Orthorhombic GeSnO3 from first principles

GeSnO3 was modelled from PbZrO3 (Amm2) by replacing Zr by Sn, then replacing Pb by Ge.

How was it computed?
The geometry is from PBE (VASP, 520 eV cutoff) under symmetry constraints. Single-point runs followed with G0W0@PBE (ABINIT). Values from the machine-learned potential SevenNet-0 follow a separate relaxation.

Computing times, on virtual CPUs of a shared server
Method | k-points | One run
PBE (VASP) | 7×7×7 | not given
r2SCAN (GPAW) | 7×7×7 | 4.6 min on 2 CPUs
HSE06@PBE (GPAW) | 4×4×4 | 2.3 min on 2 CPUs
G0W0@PBE (ABINIT) | 3×3×3 | not given
SevenNet-0 | n/a | under 1 s on 1 CPU
One run is the wall time to compute the 5-atom cell from scratch, at fixed geometry with those k-points, plus any analysis of its bands, orbitals and charges, which differs between methods.

A machine-learned potential finds that this structure, once disturbed, distorts and gains at least 85 meV per atom. The G0W0@PBE k-mesh misses a band edge, which was reached by a step of 0.23 eV along the PBE bands.

Where are the atoms?
{"space_group": "Amm2 (No. 38)", "abc_angstrom": [4.015, 5.831, 5.935], "angles": [90, 90, 90], "sites": [["O", "4e", 0.5, 0.2822, 0.3068], ["O", "2a", 0, 0, 0.5818], ["Sn", "2b", 0.5, 0, 0.5042], ["Ge", "2a", 0, 0, 0.9073]]}

What is known of its stability?
At 0 K, PBE finds it unstable, with imaginary vibration at the zone centre (down to 219i cm⁻¹).

What does the calculation predict?
Property | Method and value
Band gap (eV) | PBE gives 1.00, G0W0@PBE gives 2.27
Formation energy (eV/atom) | PBE gives −1.231, SevenNet-0 gives −1.267
Volume per atom (Å³) | PBE gives 13.90, SevenNet-0 gives 14.05
Harmonic-mean electron mass (m_e) | PBE gives 0.357
Harmonic-mean hole mass (m_e) | PBE gives 1.77
Long-wavelength refractive index | PBE gives 2.33

In PBE the gap is indirect; the valence edge is mainly O p and Ge s; the conduction edge is mainly Sn s and O p.